Tetragonal PtGaSi from first principles

The starting structure is a calculated one from the Open Quantum Materials Database.

How was it computed?
We optimised the atoms and lattice with plane-wave r2SCAN in our DFT code, keeping the symmetry. For comparison we relaxed it with PBEsol (our DFT code) and the machine-learned potential PET-OMat-S.

Computing times, on virtual CPUs of a shared AMD EPYC server
Method | k-points | One run
r2SCAN (our DFT code) | 9×9×6 | 43 s on 1 CPU
r2SCAN (GPAW) | 9×9×6 | not given
PBEsol (our DFT code) | 9×9×6 | 25 s on 1 CPU
MVS (VASP) | 9×9×6 | not given
r2SCAN+rVV10 (VASP) | 9×9×6 | not given
HSE06 (our DFT code) | 9×9×6 | 39 s on 6 CPUs
PET-OMat-S | n/a | under 1 s on 1 CPU
One run is the wall time to compute the 6-atom cell from scratch, at fixed geometry with those k-points, plus any analysis of its bands, orbitals and charges, which differs between methods.

The density of states is a broadened average over interpolated bands, and can be 20% or more from the value at the Fermi level itself.

Where are the atoms?
The crystal is tetragonal (P4/nmm). Its primitive cell in extended XYZ format, in Å:
6
Lattice="4.1263 0 0 0 4.1263 0 0 0 5.8615" pbc="T T T"
Si 0 0 2.931
Si 2.063 2.063 2.931
Ga 0 0 0
Ga 2.063 2.063 0
Pt 2.063 0 1.618
Pt 0 2.063 4.243

What does the calculation predict?
Formation energy (eV/atom): r2SCAN gives −0.568, PBEsol gives −0.580, PET-OMat-S gives −0.540
Volume per atom (Å³): r2SCAN gives 16.63, PBEsol gives 16.58, PET-OMat-S gives 17.27
Bulk modulus (GPa): PBEsol gives 145, PET-OMat-S gives 106
Density of states at E_F (states/eV per atom): r2SCAN gives 0.35, PBEsol gives 0.34
Highest phonon at Γ (cm⁻¹): PBEsol gives 317, PET-OMat-S gives 298

It has no band gap in r2SCAN. It has none in HSE06 either.

What is known of its stability?
At 0 K, PBEsol finds no imaginary vibration at the zone centre.